Computed properties of KSnF3 (R-3)

The starting structure is a calculated one from the Alexandria database (agm002147723).

Structure relaxed by HSE06 in our DFT code. Also run on that structure: mBEEF (VASP). Relaxed separately: r2SCAN (our DFT code) and the machine-learned potential SevenNet-0.

Computing times, on virtual CPUs of a shared AMD EPYC server
Method | k-points | One run
HSE06 (our DFT code) | 5×5×5 | 32 s on 4 CPUs
r2SCAN (our DFT code) | 5×5×5 | 32 s on 1 CPU
r2SCAN (our DFT code, second run) | 5×5×5 | 60 s on 1 CPU
mBEEF (VASP) | 5×5×5 | not given
HISS (our DFT code) | 3×3×3 | 42 s on 1 CPU
SevenNet-0 | n/a | under 1 s on 1 CPU
One run is the wall time to compute the 10-atom cell from scratch, at fixed geometry with those k-points, plus any analysis of its bands, orbitals and charges, which differs between methods.

mBEEF is a meta-GGA that was fitted to molecules, solids and adsorption together. mBEEF typically makes a semiconductor's gap 0.5 eV too narrow.

The crystal is trigonal (R-3). Its primitive cell in extended XYZ format, in Å:
10
Lattice="3.3761 1.9492 5.1871 -3.3761 1.9492 5.1871 0 -3.8984 5.1871" pbc="T T T"
F -0.593 1.496 11.335
F 0.593 -1.496 4.226
F -1 -1.262 11.335
F 1 1.262 4.226
F 1.592 -0.235 11.335
F -1.592 0.235 4.226
K 0 0 1.968
K 0 0 13.593
Sn 0 0 5.549
Sn 0 0 10.012

K has 6 F at 2.67 to 2.77 Å; Sn has 3 F at 2.08 Å.

Property | Method and value
Band gap (eV) | HSE06 gives 4.94, r2SCAN gives 4.10, mBEEF gives 4.36
Formation energy (eV/atom) | HSE06 gives −2.563, r2SCAN gives −2.686, SevenNet-0 gives −2.514
Volume per atom (Å³) | HSE06 gives 20.48, r2SCAN gives 19.32, SevenNet-0 gives 19.35
Bulk modulus (GPa) | SevenNet-0 gives 14
Harmonic-mean electron mass (m_e) | r2SCAN gives 1.135, mBEEF gives 1.162
Harmonic-mean hole mass (m_e) | r2SCAN gives 2.35, mBEEF gives 2.83
Shear modulus (GPa) | SevenNet-0 gives 7
Debye temperature from elasticity (K) | SevenNet-0 gives 176

In HSE06 the gap is indirect.

At 0 K, PBEsol in our DFT code finds no imaginary vibration at the zone centre.